RbZnP (P-6m2)

This crystal was modelled from KZnP (P-6m2) by replacing K by Rb.

Method
Structure relaxed by r2SCAN in the program VASP. Also run on that structure: the hybrid HSE06 (Quantum ESPRESSO). Relaxed separately: PBEsol (Quantum ESPRESSO).

Computing times, on virtual CPUs of a shared Intel Xeon server
Method | k-points | One run
r2SCAN (VASP) | 9×9×6 | not given
PBEsol (Quantum ESPRESSO) | 9×9×6 | 1.7 min on 1 CPU
MS1 (VASP) | 9×9×6 | not given
HSE06 (Quantum ESPRESSO) | 5×5×4 | 3.7 min on 12 CPUs
DSH (VASP) | 5×5×4 | not given
One run is the wall time to compute the 3-atom cell from scratch, at fixed geometry with those k-points, plus any analysis of its bands, orbitals and charges, which differs between methods. One run of DSH (VASP) leaves out the run for its permittivity.

The formation energy's elemental references include orthorhombic P. A mobility here is the drift mobility that phonons alone allow, with no impurities, defects or alloy disorder; a Hall mobility can be 0.6 to 2 times that. It is from the Boltzmann equation at the r2SCAN geometry, with bands fitted to a separate HSE06 run and spin–orbit coupling added. The phonons and couplings are PBEsol's, as the program for them takes no meta-GGA. The phonons are adjusted to match the speeds of sound and zone-centre vibrations of r2SCAN (VASP), and PBEsol's permittivity is lowered by a rule tuned to measured ones. In tests with r2SCAN the mobility was 0.7 to 1.2 times the highest measured one for the purest crystals (Si, Ge, GaAs and InP). Across 33 crystals this ratio was typically 1.3, as it was with PBEsol, and between 0.8 and 5 in four cases out of five. A change of under about 10% can be numerical.

Structure
The crystal is hexagonal, P-6m2 (No. 187), with a = 4.076 Å, c = 5.440 Å. Its sites are P 1f (2/3, 1/3, 1/2); Rb 1a (0, 0, 0); Zn 1d (1/3, 2/3, 1/2).

Stability
At 0 K, r2SCAN finds no imaginary vibration at the zone centre.

Properties
Property | r2SCAN | HSE06 | PBEsol
Band gap (eV) | 1.07 | 1.35 | 0.70
Formation energy (eV/atom) | −0.549 | n/a | −0.416
Volume per atom (Å³) | 26.09 | n/a | 25.35
Electron mobility at 300 K (mean over directions), in cm²/(V s) | 385 | n/a | n/a

In r2SCAN the gap is indirect; the valence edge is mainly P p and Zn p; the conduction edge is mainly P s and Rb s.